Relaxed structures: Pb3Se2Te

In Pb3Se2Te, every Pb atom was replaced by Cd or Sn. Each began in the structure of Pb3Se2Te, and the atoms and the lattice relaxed within its symmetry.

Pb3Se2Te (I4/mmm), relaxed in PBE (GPAW):
{"group": "I4/mmm", "cell": {"a": 4.484, "c": 18.959}, "sites": [["Pb", "2a", 0, 0, 0], ["Pb", "4e", 0, 0, 0.3281], ["Se", "4e", 0, 0, 0.1663], ["Te", "2b", 0, 0, 0.5]]}

Cd3Se2Te (I4/mmm), unstable to distortion according to a learned potential, relaxed in PBEsol (VASP):
{"group": "I4/mmm", "cell": {"a": 4.071, "c": 17.381}, "sites": [["Cd", "2a", 0, 0, 0], ["Cd", "4e", 0, 0, 0.3263], ["Se", "4e", 0, 0, 0.168], ["Te", "2b", 0, 0, 0.5]]}

Sn3Se2Te (I4/mmm), relaxed in PBE (GPAW):
{"group": "I4/mmm", "cell": {"a": 4.371, "c": 18.485}, "sites": [["Se", "4e", 0, 0, 0.1659], ["Sn", "2a", 0, 0, 0], ["Sn", "4e", 0, 0, 0.3279], ["Te", "2b", 0, 0, 0.5]]}

Sn3Se2Te (I4/mmm), held on the lattice of Pb3Se2Te, relaxed in PBEsol (VASP):
{"group": "I4/mmm", "cell": {"a": 4.407, "c": 18.64}, "sites": [["Se", "4e", 0, 0, 0.1666], ["Sn", "2a", 0, 0, 0], ["Sn", "4e", 0, 0, 0.3273], ["Te", "2b", 0, 0, 0.5]]}
